Orthorhombic Rb2K4MnBi5 from first principles

The starting structure is that of K6ZnBi5 (Pmmn), with Zn replaced by Mn, and the K on one of its sites replaced by Rb.

VASP relaxed the atoms and the lattice in PBE, with PBE PAW potentials (K_sv, Mn_pv, Rb_sv, Bi), a 520 eV cutoff, Gaussian smearing of 0.1 eV and 5×2×2 k-points along the computed cell's own vectors. The spins are collinear and spin–orbit coupling is left out, so no moment has an orbital part. An atom's moment is the part within a sphere round it, so the atoms' moments needn't add up to the cell's. In a test, such moments on V to Ni lay typically 0.2 to 0.4 μB from measured ordered moments. In a test, a search of spin orders like the one below ended with antiparallel spins for three in four known antiferromagnets, and with parallel ones for seven in eight ferromagnets.

Computing times, on virtual CPUs of a shared server
Method | k-points | Work | Runs | Total CPU time
PBE (VASP) | 5×2×2 | 1 cell of 24 atoms, relaxed | 4 | 5.3 h
A total includes any relaxation, mostly from another method's geometry, and further runs for band edges, spin states, other properties or references, whose cells and meshes can differ.

The PBE formation energy is against the pure elements, each relaxed by the same method, and has no fitted corrections. In a test on known compounds, such values lay typically 0.05 eV per atom from measured enthalpies, and over 0.18 in one case of ten. It doesn't show whether the crystal is stable against other compounds.

The crystal is orthorhombic, Pmmn (No. 59, origin choice 1), with a = 5.649 Å, b = 15.878 Å, c = 11.855 Å. These and the sites are of the conventional cell, and the computed one has 24 atoms.

Element | Site | Position | Spin moment in PBE (μB)
K | 4e | 0, 0.1330, 0.0639 | 0.00
K | 2a | 0, 0, 0.4001 | 0.00
K | 2a | 0, 0, 0.7500 | 0.00
Mn | 2b | 0, 1/2, 0.0359 | 4.00
Rb | 4e | 0, 0.2676, 0.6815 | 0.00
Bi | 4e | 0, 0.3539, 0.1630 | −0.06
Bi | 4e | 0, 0.4034, 0.4100 | 0.01
Bi | 2b | 1/2, 0, 0.1931 | −0.02

Net spin moment of the 24-atom cell: PBE gives 8.83 μB
Formation energy: PBE gives −0.262 eV/atom
Volume: PBE gives 44.31 Å³ per atom

In PBE the state given has parallel spins, and no gap or one of under 0.1 eV. Its spins started with sizes of 4 μB on Mn. The crystal was first relaxed from a start with parallel spins, and one other pattern of signs was then tried at that geometry. The first state is the one given. The other had antiparallel spins that cancel, and lay within 1 meV per atom of Mn of it, above or below. So small a difference leaves the true order open. The relaxation kept the symmetry of the atoms and their starting spins. Any distortions of under 0.02 Å were then averaged out.